Monoclinic Sr6Hg4SnGe3 from first principles

This crystal was modelled from Sr3Zn2Sn2 (Immm) by replacing Zn by Hg, then replacing 75% of the Sn by Ge in an ordered pattern.

The geometry is from PBEsol (GPAW, 550 eV cutoff) under symmetry constraints. Single-point runs followed with r2SCAN (VASP). Values from the machine-learned potential PET-MAD-S 1.6 follow a separate relaxation.

Computing times, on virtual CPUs of a shared Intel Xeon server
Method | k-points | One run
PBEsol (GPAW) | 5×5×5 | 6 min on 8 CPUs
r2SCAN (VASP) | 5×5×5 | not given
PET-MAD-S 1.6 | n/a | under 1 s on 1 CPU
One run is the wall time to compute the 14-atom cell from scratch, at fixed geometry with those k-points, plus any analysis of its bands, orbitals and charges, which differs between methods.

The density of states is a broadened average over interpolated bands, and can be 20% or more from the value at the Fermi level itself.

{"space_group": "C2 (No. 5)", "abc_angstrom": [6.543, 19.702, 6.543], "angles": [90, 92.01, 90], "sites": [["Hg", "4c", 0.2373, 0.1814, 0.7375], ["Hg", "4c", 0.2516, 0.3212, 0.7476], ["Sr", "4c", 0.2528, 0.2519, 0.2472], ["Sr", "2b", 0, 0.9361, 0.5], ["Sr", "2a", 0, 0.4329, 0], ["Sr", "2b", 0, 0.5627, 0.5], ["Sr", "2a", 0, 0.0625, 0], ["Ge", "2b", 0, 0.1034, 0.5], ["Sn", "2a", 0, 0.6059, 0], ["Ge", "2b", 0, 0.394, 0.5], ["Ge", "2a", 0, 0.8935, 0]]}

At 0 K, PET-MAD-S 1.6 finds no imaginary vibration in a supercell of 56 atoms. Its PBEsol energy of mixing from Sr3Hg2Sn2 and Sr3Hg2Ge2 in the Immm structure is +6 meV/atom.

Property | PBEsol | PET-MAD-S 1.6 | r2SCAN
Formation energy (eV/atom) | −0.544 | −0.590 | n/a
Volume per atom (Å³) | 30.11 | 30.37 | n/a
Bulk modulus (GPa) | n/a | 37 | n/a
Density of states within 0.4 eV of E_F (states/eV per atom) | 0.60 | n/a | 0.53

It has no band gap in PBEsol, and the states at the Fermi level are mainly Ge p, Sr d and Hg p.